Relaxed structures: BaSn2O3

Shear strain was applied to BaSn2O3 between [001] and [010]. The strain is the decrease of the right angle between them, in hundredths of a radian. Indices refer to the conventional cell of the ordered crystal (C2/c). Only the atoms relaxed in the strained cells.

BaSn2O3 (C2/c), relaxed in vdW-DF2 (SIESTA):
{"group": "C2/c", "cell": {"a": 5.893, "b": 11.446, "c": 8.272, "beta": 91.87}, "sites": [["Ba", "4e", 0, 0.0125, 0.75], ["O", "4e", 0, 0.3921, 0.25], ["O", "8f", 0.1262, 0.1416, 0.022], ["Sn", "8f", 0.0071, 0.3263, 0.0023]]}

BaSn2O3 (C2/c), +0.75% shear strain between [001] and [010], relaxed in r2SCAN (our DFT code):
{"group": "P-1", "cell": {"a": 5.691, "b": 6.112, "c": 8.15, "alpha": 90.02, "beta": 90.77, "gamma": 117.74}, "sites": [["Ba", "2i", 0.0089, 0.0251, 0.75], ["O", "2i", 0.0078, 0.2837, 0.4807], ["O", "2i", 0.2762, 0.2837, 0.0188], ["O", "2i", 0.3707, 0.7434, 0.2508], ["Sn", "2i", 0.3175, 0.6479, 0.494], ["Sn", "2i", 0.3302, 0.6476, 0.007]]}

BaSn2O3 (C2/c), +0.75% shear strain between [001] and [010], relaxed in PBEsol (our DFT code):
{"group": "P-1", "cell": {"a": 5.625, "b": 6.071, "c": 8.045, "alpha": 89.74, "beta": 88.62, "gamma": 62.41}, "sites": [["Ba", "2i", 0.0105, 0.9731, 0.25], ["O", "2i", 0.0094, 0.7177, 0.5218], ["O", "2i", 0.2733, 0.7176, 0.9783], ["O", "2i", 0.3798, 0.2403, 0.749], ["Sn", "2i", 0.3219, 0.3497, 0.5034], ["Sn", "2i", 0.3284, 0.3499, 0.9954]]}

BaSn2O3 (C2/c), +0.75% shear strain between [001] and [010], relaxed in vdW-DF2 (SIESTA):
{"group": "P-1", "cell": {"a": 5.894, "b": 6.435, "c": 8.274, "alpha": 89.53, "beta": 88.14, "gamma": 62.76}, "sites": [["Ba", "2i", 0.0101, 0.975, 0.25], ["O", "2i", 0.0155, 0.7169, 0.5218], ["O", "2i", 0.268, 0.7169, 0.9779], ["O", "2i", 0.3918, 0.2159, 0.7491], ["Sn", "2i", 0.3193, 0.3471, 0.5019], ["Sn", "2i", 0.3334, 0.3475, 0.9971]]}

BaSn2O3 (C2/c), +1.5% shear strain between [001] and [010], relaxed in r2SCAN (our DFT code):
{"group": "P-1", "cell": {"a": 5.691, "b": 6.112, "c": 8.15, "alpha": 90.4, "beta": 90.77, "gamma": 117.73}, "sites": [["Ba", "2i", 0.0059, 0.0251, 0.75], ["O", "2i", 0.008, 0.2836, 0.4805], ["O", "2i", 0.2764, 0.2837, 0.0187], ["O", "2i", 0.3706, 0.7434, 0.2518], ["Sn", "2i", 0.3176, 0.6479, 0.4945], ["Sn", "2i", 0.3301, 0.6474, 0.0076]]}

BaSn2O3 (C2/c), +1.5% shear strain between [001] and [010], relaxed in PBEsol (our DFT code):
{"group": "P-1", "cell": {"a": 5.625, "b": 6.071, "c": 8.045, "alpha": 90.12, "beta": 91.38, "gamma": 117.58}, "sites": [["Ba", "2i", 0.0077, 0.0269, 0.75], ["O", "2i", 0.0094, 0.2822, 0.4782], ["O", "2i", 0.2734, 0.2825, 0.0218], ["O", "2i", 0.38, 0.7597, 0.2521], ["Sn", "2i", 0.322, 0.6504, 0.4972], ["Sn", "2i", 0.3285, 0.65, 0.0053]]}

BaSn2O3 (C2/c), +1.5% shear strain between [001] and [010], relaxed in vdW-DF2 (SIESTA):
{"group": "P-1", "cell": {"a": 5.894, "b": 6.435, "c": 8.274, "alpha": 89.91, "beta": 88.14, "gamma": 62.77}, "sites": [["Ba", "2i", 0.0073, 0.975, 0.2501], ["O", "2i", 0.0158, 0.7169, 0.5217], ["O", "2i", 0.2682, 0.7169, 0.9778], ["O", "2i", 0.392, 0.2158, 0.7477], ["Sn", "2i", 0.3194, 0.3469, 0.501], ["Sn", "2i", 0.3333, 0.3477, 0.9962]]}

BaSn2O3 (C2/c), +2.25% shear strain between [001] and [010], relaxed in r2SCAN (our DFT code):
{"group": "P-1", "cell": {"a": 5.691, "b": 6.112, "c": 8.151, "alpha": 90.78, "beta": 90.77, "gamma": 117.72}, "sites": [["Ba", "2i", 0.0026, 0.0251, 0.7501], ["O", "2i", 0.0081, 0.2836, 0.4803], ["O", "2i", 0.2765, 0.2837, 0.0185], ["O", "2i", 0.3701, 0.7434, 0.2527], ["Sn", "2i", 0.3176, 0.6481, 0.4951], ["Sn", "2i", 0.3301, 0.6473, 0.0082]]}

BaSn2O3 (C2/c), +2.25% shear strain between [001] and [010], relaxed in PBEsol (our DFT code):
{"group": "P-1", "cell": {"a": 5.625, "b": 6.071, "c": 8.046, "alpha": 90.51, "beta": 91.38, "gamma": 117.57}, "sites": [["Ba", "2i", 0.005, 0.027, 0.75], ["O", "2i", 0.0095, 0.2821, 0.4782], ["O", "2i", 0.2736, 0.2826, 0.0219], ["O", "2i", 0.3803, 0.7598, 0.2532], ["Sn", "2i", 0.3221, 0.6504, 0.4979], ["Sn", "2i", 0.3286, 0.6499, 0.0059]]}

BaSn2O3 (C2/c), +2.25% shear strain between [001] and [010], relaxed in vdW-DF2 (SIESTA):
{"group": "P-1", "cell": {"a": 5.894, "b": 6.435, "c": 8.274, "alpha": 90.29, "beta": 91.86, "gamma": 117.22}, "sites": [["Ba", "2i", 0.0048, 0.025, 0.7498], ["O", "2i", 0.016, 0.2831, 0.4784], ["O", "2i", 0.2684, 0.2832, 0.0223], ["O", "2i", 0.392, 0.7842, 0.2534], ["Sn", "2i", 0.3195, 0.6533, 0.4997], ["Sn", "2i", 0.3333, 0.6521, 0.0044]]}
